Relaxed structures: HfZr4N5

Biaxial strain was applied to HfZr4N5 in the (0001) plane. Positive strain is tensile. Indices refer to the conventional cell of the ordered crystal (R-3m). On the cubic axes of the simpler crystal in which Zr and Hf aren't told apart, (0001) is of the type {111}. The atoms and the rest of the lattice relaxed, so that the only stress is the imposed one.

HfZr4N5 (R-3m), relaxed in PBE (VASP):
{"group": "R-3m", "cell": {"a": 3.242, "c": 39.715}, "sites": [["Hf", "3b", 0, 0, 0.5], ["N", "3a", 0, 0, 0], ["N", "6c", 0, 0, 0.1984], ["N", "6c", 0, 0, 0.4001], ["Zr", "6c", 0, 0, 0.1], ["Zr", "6c", 0, 0, 0.2997]]}

HfZr4N5 (R-3m), -2% biaxial strain in the (0001) plane, relaxed in PBE (VASP):
{"group": "R-3m", "cell": {"a": 3.177, "c": 40.395}, "sites": [["Hf", "3b", 0, 0, 0.5], ["N", "3a", 0, 0, 0], ["N", "6c", 0, 0, 0.1984], ["N", "6c", 0, 0, 0.4001], ["Zr", "6c", 0, 0, 0.1001], ["Zr", "6c", 0, 0, 0.2997]]}

HfZr4N5 (R-3m), -1% biaxial strain in the (0001) plane, relaxed in PBE (VASP):
{"group": "R-3m", "cell": {"a": 3.209, "c": 40.05}, "sites": [["Hf", "3b", 0, 0, 0.5], ["N", "3a", 0, 0, 0], ["N", "6c", 0, 0, 0.1984], ["N", "6c", 0, 0, 0.4001], ["Zr", "6c", 0, 0, 0.1001], ["Zr", "6c", 0, 0, 0.2997]]}

HfZr4N5 (R-3m), +1% biaxial strain in the (0001) plane, relaxed in PBE (VASP):
{"group": "R-3m", "cell": {"a": 3.274, "c": 39.372}, "sites": [["Hf", "3b", 0, 0, 0.5], ["N", "3a", 0, 0, 0], ["N", "6c", 0, 0, 0.1985], ["N", "6c", 0, 0, 0.4001], ["Zr", "6c", 0, 0, 0.1], ["Zr", "6c", 0, 0, 0.2997]]}

HfZr4N5 (R-3m), +2% biaxial strain in the (0001) plane, relaxed in PBE (VASP):
{"group": "R-3m", "cell": {"a": 3.306, "c": 39.059}, "sites": [["Hf", "3b", 0, 0, 0.5], ["N", "3a", 0, 0, 0], ["N", "6c", 0, 0, 0.1985], ["N", "6c", 0, 0, 0.4001], ["Zr", "6c", 0, 0, 0.0999], ["Zr", "6c", 0, 0, 0.2996]]}

HfZr4N5 (R-3m), +2% biaxial strain in the (0001) plane, other dimensions held, relaxed in PBE (VASP):
{"group": "R-3m", "cell": {"a": 3.306, "c": 39.715}, "sites": [["Hf", "3b", 0, 0, 0.5], ["N", "3a", 0, 0, 0], ["N", "6c", 0, 0, 0.1984], ["N", "6c", 0, 0, 0.4001], ["Zr", "6c", 0, 0, 0.0999], ["Zr", "6c", 0, 0, 0.2996]]}
